Relaxed structures: Ti6AlSnC2

In Ti6AlSnC2, every Ti atom was replaced by Fe, Zr or Nb. Each began in the structure of Ti6AlSnC2, and the atoms and the lattice relaxed within its symmetry.

Ti6AlSnC2 (Fm-3m), relaxed in SOGGA (VASP):
{"group": "Fm-3m", "cell": {"a": 8.322}, "sites": [["Al", "4b", 0, 0, 0.5], ["C", "8c", 0.25, 0.25, 0.25], ["Sn", "4a", 0, 0, 0], ["Ti", "24d", 0, 0.25, 0.25]]}

Fe6AlSnC2 (Fm-3m), spin-polarized, relaxed in PBEsol (our DFT code):
{"group": "Fm-3m", "cell": {"a": 7.475}, "sites": [["Al", "4b", 0, 0, 0.5], ["C", "8c", 0.25, 0.25, 0.25], ["Fe", "24d", 0, 0.25, 0.25], ["Sn", "4a", 0, 0, 0]]}

Zr6AlSnC2 (Fm-3m), unstable to distortion according to a learned potential, relaxed in PBEsol (our DFT code):
{"group": "Fm-3m", "cell": {"a": 9.0}, "sites": [["Al", "4b", 0, 0, 0.5], ["C", "8c", 0.25, 0.25, 0.25], ["Sn", "4a", 0, 0, 0], ["Zr", "24d", 0, 0.25, 0.25]]}

Zr6AlSnC2 (Fm-3m), unstable to distortion according to a learned potential, relaxed in SOGGA (VASP):
{"group": "Fm-3m", "cell": {"a": 8.983}, "sites": [["Al", "4b", 0, 0, 0.5], ["C", "8c", 0.25, 0.25, 0.25], ["Sn", "4a", 0, 0, 0], ["Zr", "24d", 0, 0.25, 0.25]]}

Nb6AlSnC2 (Fm-3m), unstable to distortion according to a learned potential, relaxed in PBEsol (our DFT code):
{"group": "Fm-3m", "cell": {"a": 8.579}, "sites": [["Al", "4b", 0, 0, 0.5], ["C", "8c", 0.25, 0.25, 0.25], ["Nb", "24d", 0, 0.25, 0.25], ["Sn", "4a", 0, 0, 0]]}

Nb6AlSnC2 (Fm-3m), unstable to distortion according to a learned potential, relaxed in SOGGA (VASP):
{"group": "Fm-3m", "cell": {"a": 8.555}, "sites": [["Al", "4b", 0, 0, 0.5], ["C", "8c", 0.25, 0.25, 0.25], ["Nb", "24d", 0, 0.25, 0.25], ["Sn", "4a", 0, 0, 0]]}

Zr6AlSnC2 (Fm-3m), held on the lattice of Ti6AlSnC2, relaxed in r2SCAN (our DFT code):
{"group": "Fm-3m", "cell": {"a": 8.396}, "sites": [["Al", "4b", 0, 0, 0.5], ["C", "8c", 0.25, 0.25, 0.25], ["Sn", "4a", 0, 0, 0], ["Zr", "24d", 0, 0.25, 0.25]]}

Zr6AlSnC2 (Fm-3m), held on the lattice of Ti6AlSnC2, relaxed in PBEsol (our DFT code):
{"group": "Fm-3m", "cell": {"a": 8.336}, "sites": [["Al", "4b", 0, 0, 0.5], ["C", "8c", 0.25, 0.25, 0.25], ["Sn", "4a", 0, 0, 0], ["Zr", "24d", 0, 0.25, 0.25]]}

Zr6AlSnC2 (Fm-3m), held on the lattice of Ti6AlSnC2, relaxed in SOGGA (VASP):
{"group": "Fm-3m", "cell": {"a": 8.322}, "sites": [["Al", "4b", 0, 0, 0.5], ["C", "8c", 0.25, 0.25, 0.25], ["Sn", "4a", 0, 0, 0], ["Zr", "24d", 0, 0.25, 0.25]]}
